HfSnGe2O8 (C222)

This crystal was derived from SnGeO4 (I-4m2; itself made from SnO2 by substitution) by replacing 50% of the Sn by Hf in an ordered pattern.

The geometry is from PBE (VASP, 520 eV cutoff) under symmetry constraints. Single-point runs followed with the hybrid HSE06@PBE (GPAW) and r2SCAN (GPAW). Values from the machine-learned potential MACE-MPA-0 follow a separate relaxation.

Computing times, on virtual CPUs of a shared server
Method | k-points | One run
PBE (VASP) | 5×5×5 | not given
r2SCAN (GPAW) | 5×5×5 | 23 min on 8 CPUs
HSE06@PBE (GPAW) | 3×3×3 | 3.6 min on 4 CPUs
MACE-MPA-0 | n/a | under 1 s on 1 CPU
One run is the wall time to compute the 12-atom cell from scratch, at fixed geometry with those k-points, plus any analysis of its bands, orbitals and charges, which differs between methods.

data_HfSnGe2O8
_symmetry_space_group_name_H-M 'C222'
_symmetry_Int_Tables_number 21
_cell_length_a 5.499
_cell_length_b 10.01
_cell_length_c 5.5
_cell_angle_alpha 90
_cell_angle_beta 90
_cell_angle_gamma 90
loop_
_atom_site_label
_atom_site_fract_x
_atom_site_fract_y
_atom_site_fract_z
O1 0 0.2877 0.5
O2 0 0.2126 0
O3 0.248 0.0606 0.7506
Ge1 0.25 0.75 0.2498
Hf1 0 0 0
Sn1 0 0.5 0.5

Hf has 6 O at 2.03 to 2.13 Å; Sn has 6 O at 2.05 to 2.13 Å; Ge has 6 O at 1.90 to 1.98 Å.

Property | Method and value
Band gap (eV) | PBE gives 1.84, HSE06@PBE gives 3.50, r2SCAN gives 2.39
Formation energy (eV/atom) | PBE gives −2.012, MACE-MPA-0 gives −2.177
Volume per atom (Å³) | PBE gives 12.61, MACE-MPA-0 gives 12.63
Mean static permittivity | PBE gives 14.4
Bulk modulus (GPa) | PBE gives 159, MACE-MPA-0 gives 154
Harmonic-mean electron mass (m_e) | PBE gives 0.332

In PBE the gap is nearly direct in this ordered cell; the valence edge is mainly O p; the conduction edge is mainly Ge s and O s.

At 0 K, PBE finds no imaginary vibration at the zone centre. Its PBE energy of mixing from SnGeO4 and HfGeO4 in the I-4m2 structure is +4 meV/atom.